Relaxed structures: Sc5Al3

In Sc5Al3, one Al atom in 12 (next to 12 Sc) was replaced by Zn, Ga or Ge. All runs used one cell of 32 atoms, in which the atoms and the lattice relaxed.

Sc5Al3 (C2/m), relaxed in r2SCAN:
{"group": "C2/m", "cell": {"a": 6.13, "b": 6.13, "c": 9.297, "beta": 109.24}, "sites": [["Al", "2b", 0, 0.5, 0], ["Al", "4i", 0.2489, 0.5, 0.4979], ["Sc", "2a", 0, 0, 0], ["Sc", "8j", 0.1161, 0.25, 0.7324]]}

Sc5Al3 (started in C2/m), relaxed in PBEsol (doubtful: it relaxed to a cell whose proportions differ from the given one's by over 8%):
{"group": "I4/mmm", "cell": {"a": 4.342, "c": 16.967}, "sites": [["Al", "2b", 0, 0, 0.5], ["Al", "4e", 0, 0, 0.2506], ["Sc", "2a", 0, 0, 0], ["Sc", "8g", 0, 0.5, 0.1327]]}

Sc5Al3 (C2/m), relaxed in HSE06:
{"group": "C2/m", "cell": {"a": 6.13, "b": 6.13, "c": 9.374, "beta": 109.06}, "sites": [["Al", "2b", 0, 0.5, 0], ["Al", "4i", 0.2485, 0.5, 0.497], ["Sc", "2a", 0, 0, 0], ["Sc", "8j", 0.1155, 0.25, 0.7312]]}

Zn substituting for Al (next to 12 Sc) in Sc5Al3 (C2/m), 1 in 12, relaxed in r2SCAN:
{"group": "C2/m", "cell": {"a": 12.251, "b": 12.252, "c": 9.277, "beta": 109.27}, "sites": [["Al", "2a", 0, 0, 0], ["Al", "4e", 0.25, 0.25, 0], ["Al", "4i", 0.1244, 0, 0.4981], ["Al", "4i", 0.1245, 0.5, 0.4979], ["Al", "8j", 0.1255, 0.2499, 0.502], ["Sc", "4g", 0, 0.2515, 0], ["Sc", "4i", 0.2484, 0.5, 0.9998], ["Sc", "8j", 0.0581, 0.1248, 0.7331], ["Sc", "8j", 0.0582, 0.3749, 0.7324], ["Sc", "8j", 0.1916, 0.1248, 0.2671], ["Sc", "8j", 0.192, 0.3749, 0.2674], ["Zn", "2b", 0, 0.5, 0]]}

Zn substituting for Al (next to 12 Sc) in Sc5Al3 (C2/m), 1 in 12, relaxed in PBEsol (doubtful: it relaxed to a cell whose proportions differ from the given one's by over 8%):
{"group": "C2/m", "cell": {"a": 12.263, "b": 12.263, "c": 9.019, "beta": 109.87}, "sites": [["Al", "2b", 0, 0.5, 0], ["Al", "4e", 0.25, 0.25, 0], ["Al", "4i", 0.1246, 0, 0.4986], ["Al", "4i", 0.1248, 0.5, 0.4991], ["Al", "8j", 0.1253, 0.2499, 0.5012], ["Sc", "4g", 0, 0.2494, 0], ["Sc", "4i", 0.2494, 0, 0.0001], ["Sc", "8j", 0.0587, 0.3751, 0.7349], ["Sc", "8j", 0.0588, 0.125, 0.7349], ["Sc", "8j", 0.1912, 0.3751, 0.265], ["Sc", "8j", 0.1913, 0.125, 0.2652], ["Zn", "2a", 0, 0, 0]]}

Zn substituting for Al (next to 12 Sc) in Sc5Al3 (C2/m), 1 in 12, relaxed in HSE06:
{"group": "C2/m", "cell": {"a": 12.231, "b": 12.235, "c": 9.383, "beta": 108.99}, "sites": [["Al", "2a", 0, 0, 0], ["Al", "4e", 0.25, 0.25, 0], ["Al", "4i", 0.1237, 0, 0.497], ["Al", "4i", 0.124, 0.5, 0.4972], ["Al", "8j", 0.1253, 0.2499, 0.5029], ["Sc", "4g", 0, 0.2516, 0], ["Sc", "4i", 0.2485, 0.5, 0.0001], ["Sc", "8j", 0.0579, 0.1248, 0.7324], ["Sc", "8j", 0.058, 0.3751, 0.7318], ["Sc", "8j", 0.192, 0.1248, 0.2682], ["Sc", "8j", 0.1923, 0.375, 0.2688], ["Zn", "2b", 0, 0.5, 0]]}

Ga substituting for Al (next to 12 Sc) in Sc5Al3 (C2/m), 1 in 12, relaxed in r2SCAN:
{"group": "C2/m", "cell": {"a": 12.226, "b": 12.227, "c": 9.305, "beta": 109.17}, "sites": [["Al", "2a", 0, 0, 0], ["Al", "4e", 0.25, 0.25, 0], ["Al", "4i", 0.124, 0, 0.4973], ["Al", "4i", 0.1248, 0.5, 0.4983], ["Al", "8j", 0.1255, 0.2497, 0.5022], ["Ga", "2b", 0, 0.5, 0], ["Sc", "4g", 0, 0.2526, 0], ["Sc", "4i", 0.2474, 0.5, 0.9998], ["Sc", "8j", 0.0575, 0.3752, 0.7315], ["Sc", "8j", 0.0588, 0.1252, 0.7338], ["Sc", "8j", 0.1918, 0.1253, 0.2663], ["Sc", "8j", 0.192, 0.3753, 0.2685]]}

Ga substituting for Al (next to 12 Sc) in Sc5Al3 (C2/m), 1 in 12, relaxed in PBEsol (doubtful: it relaxed to a cell whose proportions differ from the given one's by over 8%):
{"group": "C2/m", "cell": {"a": 12.238, "b": 12.24, "c": 9.038, "beta": 109.79}, "sites": [["Al", "2a", 0, 0, 0], ["Al", "4e", 0.25, 0.25, 0], ["Al", "4i", 0.1245, 0, 0.4983], ["Al", "4i", 0.1249, 0.5, 0.4994], ["Al", "8j", 0.1254, 0.2499, 0.5013], ["Ga", "2b", 0, 0.5, 0], ["Sc", "4g", 0, 0.252, 0], ["Sc", "4i", 0.248, 0.5, 0], ["Sc", "8j", 0.0582, 0.3754, 0.7344], ["Sc", "8j", 0.0592, 0.1252, 0.7356], ["Sc", "8j", 0.1911, 0.3754, 0.2659], ["Sc", "8j", 0.1913, 0.1253, 0.2641]]}

Ga substituting for Al (next to 12 Sc) in Sc5Al3 (C2/m), 1 in 12, relaxed in HSE06:
{"group": "C2/m", "cell": {"a": 12.237, "b": 12.238, "c": 9.37, "beta": 109.03}, "sites": [["Al", "2a", 0, 0, 0], ["Al", "4e", 0.25, 0.25, 0], ["Al", "4i", 0.1236, 0, 0.4963], ["Al", "4i", 0.1249, 0.5, 0.4976], ["Al", "8j", 0.1258, 0.2495, 0.503], ["Ga", "2b", 0, 0.5, 0], ["Sc", "4g", 0, 0.2529, 0], ["Sc", "4i", 0.247, 0.5, 0.9995], ["Sc", "8j", 0.0571, 0.3751, 0.7297], ["Sc", "8j", 0.0587, 0.1252, 0.7331], ["Sc", "8j", 0.1921, 0.1254, 0.2672], ["Sc", "8j", 0.1925, 0.3753, 0.2699]]}

Ge substituting for Al (next to 12 Sc) in Sc5Al3 (C2/m), 1 in 12, relaxed in r2SCAN:
{"group": "C2/m", "cell": {"a": 12.211, "b": 12.212, "c": 9.306, "beta": 109.14}, "sites": [["Al", "2a", 0, 0, 0], ["Al", "4e", 0.25, 0.25, 0], ["Al", "4i", 0.1234, 0, 0.4966], ["Al", "4i", 0.1255, 0.5, 0.4989], ["Al", "8j", 0.1255, 0.2492, 0.5022], ["Ge", "2b", 0, 0.5, 0], ["Sc", "4g", 0, 0.2543, 0], ["Sc", "4i", 0.2455, 0.5, 0.9993], ["Sc", "8j", 0.0567, 0.3753, 0.7295], ["Sc", "8j", 0.0596, 0.1254, 0.7351], ["Sc", "8j", 0.1918, 0.1258, 0.2653], ["Sc", "8j", 0.1923, 0.3757, 0.2702]]}

Ge substituting for Al (next to 12 Sc) in Sc5Al3 (C2/m), 1 in 12, relaxed in PBEsol (doubtful: it relaxed to a cell whose proportions differ from the given one's by over 8%):
{"group": "C2/m", "cell": {"a": 12.196, "b": 12.198, "c": 9.065, "beta": 109.65}, "sites": [["Al", "2a", 0, 0, 0], ["Al", "4e", 0.25, 0.25, 0], ["Al", "4i", 0.1241, 0, 0.4976], ["Al", "4i", 0.1253, 0.5, 0.5001], ["Al", "8j", 0.1254, 0.2497, 0.5015], ["Ge", "2b", 0, 0.5, 0], ["Sc", "4g", 0, 0.254, 0], ["Sc", "4i", 0.246, 0.5, 0], ["Sc", "8j", 0.0572, 0.3759, 0.7334], ["Sc", "8j", 0.0599, 0.1256, 0.7366], ["Sc", "8j", 0.1909, 0.376, 0.2671], ["Sc", "8j", 0.1913, 0.1258, 0.2629]]}

Ge substituting for Al (next to 12 Sc) in Sc5Al3 (C2/m), 1 in 12, relaxed in HSE06:
{"group": "C2/m", "cell": {"a": 12.232, "b": 12.231, "c": 9.362, "beta": 109.06}, "sites": [["Al", "2b", 0, 0.5, 0], ["Al", "4e", 0.25, 0.25, 0], ["Al", "4i", 0.1226, 0.5, 0.4954], ["Al", "4i", 0.1258, 0, 0.4984], ["Al", "8j", 0.1257, 0.2513, 0.5031], ["Ge", "2a", 0, 0, 0], ["Sc", "4g", 0, 0.2448, 0], ["Sc", "4i", 0.2445, 0, 0.9987], ["Sc", "8j", 0.0559, 0.1249, 0.7262], ["Sc", "8j", 0.0597, 0.3746, 0.7349], ["Sc", "8j", 0.192, 0.374, 0.2664], ["Sc", "8j", 0.1931, 0.1243, 0.2726]]}
